Tetragonal Y4Sc3 from first principles

The starting structure is a calculated one from the Alexandria database (agm003258045).

How was it computed?
Our DFT code relaxed the cell in PBEsol, with our DFT code's soft PAW datasets, plane waves to 420 eV, Gaussian smearing of 0.1 eV. A copy was also relaxed with the machine-learned potential PET-OMat-S and BEEF-vdW (VASP).

Computing times, on virtual CPUs of a shared AMD EPYC server
Method | k-points | One run
PBEsol (our DFT code) | 11×11×11 | 98 s on 2 CPUs
BEEF-vdW (VASP) | 11×11×11 | not given
PET-OMat-S | n/a | under 1 s on 1 CPU
One run is the wall time to compute the 7-atom cell from scratch, at fixed geometry with those k-points, plus any analysis of its bands, orbitals and charges, which differs between methods.

BEEF-vdW is a GGA with nonlocal correlation for dispersion forces, fitted with surface chemistry in mind. The density of states is a broadened average over interpolated bands, and can be 20% or more from the value at the Fermi level itself.

Where are the atoms?
data_Y4Sc3
_symmetry_space_group_name_H-M 'I4/mmm'
_symmetry_Int_Tables_number 139
_cell_length_a 3.419
_cell_length_b 3.419
_cell_length_c 33.111
_cell_angle_alpha 90
_cell_angle_beta 90
_cell_angle_gamma 90
loop_
_atom_site_label
_atom_site_fract_x
_atom_site_fract_y
_atom_site_fract_z
Sc1 0 0 0
Sc2 0 0 0.2816
Y1 0 0 0.1477
Y2 0 0 0.4298

What does the calculation predict?
Property | Method and value
Formation energy (eV/atom) | PBEsol gives 0.056, PET-OMat-S gives 0.063, BEEF-vdW gives 0.061
Volume per atom (Å³) | PBEsol gives 27.65, PET-OMat-S gives 28.96, BEEF-vdW gives 28.82
Bulk modulus (GPa) | PBEsol gives 46, PET-OMat-S gives 40
Density of states at E_F (states/eV per atom) | PBEsol gives 1.67, BEEF-vdW gives 1.81
Shear modulus (GPa) | PBEsol gives 23, PET-OMat-S gives 17
Debye temperature from elasticity (K) | PBEsol gives 259, PET-OMat-S gives 222

It has no band gap in PBEsol, and the states at the Fermi level are mainly Y d and Sc d. r2SCAN in our DFT code has no result, as it relaxes the crystal to another structure. r2SCAN in the program VASP has no result, as it relaxes the crystal to another structure.

What is known of its stability?
At 0 K, PBEsol finds no imaginary vibration at the zone centre. In PBEsol it is unstable against its elements.